Computed properties of YLuZr2O7 (Imma)

YLuZr2O7 was derived from La2Zr2O7 (Fd-3m) by replacing 50% of the La by Lu in an ordered pattern, then replacing La by Y.

How was it computed?
The geometry is from PBEsol (420 eV cutoff) under symmetry constraints. Single-point runs followed with the hybrid r2SCAN0. Values from the machine-learned potential MACE-MPA-0 follow a separate relaxation.

Computing times, on virtual CPUs of a shared Intel Xeon (Granite Rapids) server
Method | k-points | One run
PBEsol | 3×3×3 | 1.8 min on 1 CPU
r2SCAN | 3×3×3 | 74 s on 1 CPU
r2SCAN0 | 2×2×2 | 5.2 min on 2 CPUs
MACE-MPA-0 | n/a | under 1 s on 1 CPU
One run is the wall time to compute the 22-atom cell from scratch, at fixed geometry with those k-points, plus any analysis of its bands, orbitals and charges, which differs between methods.

A machine-learned potential finds that this structure, once disturbed, distorts and gains at least 13 meV per atom.

Where are the atoms?
data_YLuZr2O7
_symmetry_space_group_name_H-M 'Imma'
_symmetry_Int_Tables_number 74
_cell_length_a 7.345
_cell_length_b 7.348
_cell_length_c 10.39
_cell_angle_alpha 90
_cell_angle_beta 90
_cell_angle_gamma 90
loop_
_atom_site_label
_atom_site_fract_x
_atom_site_fract_y
_atom_site_fract_z
O1 0 0.25 0.6283
O2 0 0.75 0.092
O3 0 0.25 0.3426
O4 0.2168 0.032 0.1256
Zr1 0.25 0.25 0.25
Zr2 0 0 0
Lu1 0.25 0.25 0.75
Y1 0 0 0.5

What does the calculation predict?
Property | Method and value
Band gap (eV) | PBEsol gives 2.43, r2SCAN0 gives 5.13
Formation energy (eV/atom) | PBEsol gives −3.508, MACE-MPA-0 gives −3.574
Volume per atom (Å³) | PBEsol gives 12.74, MACE-MPA-0 gives 13.29
Bulk modulus (GPa) | MACE-MPA-0 gives 167

In PBEsol the valence edge is mainly O p; the conduction edge is mainly Zr d and O p.

What is known of its stability?
At 0 K, PBEsol finds it unstable, with imaginary vibration at the zone centre (down to 30i cm⁻¹).